Cu4Cl2IBr (I-4)

This crystal was built from Ag2ClBr (I-42d) by replacing 50% of the Br by I in an ordered pattern, then replacing Ag by Cu.

VASP relaxed the cell in HSE06, with PBE PAW potentials (Cl, Cu, Br, I_GW), a 520 eV cutoff, Gaussian smearing of 0.02 eV, 25% exact exchange screened at 0.2 1/Å, and energies, forces and stresses corrected to twice the k-points along each axis by r2SCAN's change. A copy was also relaxed with r2SCAN (VASP) and the machine-learned potential PET-OMAD-S+D3(BJ).

Computing times, on virtual CPUs of a shared Intel Xeon server
Method | k-points | One run
HSE06 (VASP) | 3×3×3 | 6.7 min on 16 CPUs
r2SCAN (VASP) | 6×6×6 | 5.5 min on 8 CPUs
r2SCAN+rVV10 (VASP) | 6×6×6 | 23 min on 2 CPUs
ωB97X (VASP) | 3×3×3 | 6.6 min on 8 CPUs
PET-OMAD-S+D3(BJ) | n/a | under 1 s on 1 CPU
One run is the wall time to compute the 8-atom cell from scratch, at fixed geometry with those k-points, plus any analysis of its bands, orbitals and charges, which differs between methods. Semilocal runs correct the energies, forces and stresses of HSE06 (VASP) for a coarse k-mesh, and a single run's time leaves them out.

Spin-orbit coupling is left out of the properties listed below, though the crystal holds I. The formation energy's elemental references include the Br2 molecule and the I2 molecule. The HSE06 k-mesh is coarse, which can put its gap about 0.05 eV off.

The crystal is tetragonal (I-4). Its primitive cell in extended XYZ format, in Å:
8
Lattice="-2.8376 2.8376 -5.7146 2.8376 -2.8376 -5.7146 -2.8376 -2.8376 5.7146" pbc="T T T"
Cl 0 -2.838 -2.857
Cl 0 0 -5.715
I -2.838 0 -2.857
Br 0 0 0
Cu -1.378 -1.563 -1.392
Cu 1.274 -1.46 -4.323
Cu -1.46 -1.274 -7.106
Cu -4.112 -1.378 1.392

Property | Method and value
Band gap (eV) | HSE06 gives 2.34, r2SCAN gives 1.13
Formation energy (eV/atom) | HSE06 gives −0.556, r2SCAN gives −0.453, PET-OMAD-S+D3(BJ) gives −0.331
Volume per atom (Å³) | HSE06 gives 23.01, r2SCAN gives 21.98, PET-OMAD-S+D3(BJ) gives 20.36
Bulk modulus (GPa) | PET-OMAD-S+D3(BJ) gives 63

In HSE06 the gap is direct; the valence edge is mainly Cu d. ωB97X typically makes a semiconductor's gap 4.2 eV too wide. The hybrid ωB97X in the program VASP disagrees on the band gap, giving 6.99 eV.

At 0 K, PET-OMAD-S+D3(BJ) finds no imaginary vibration in a supercell of 64 atoms.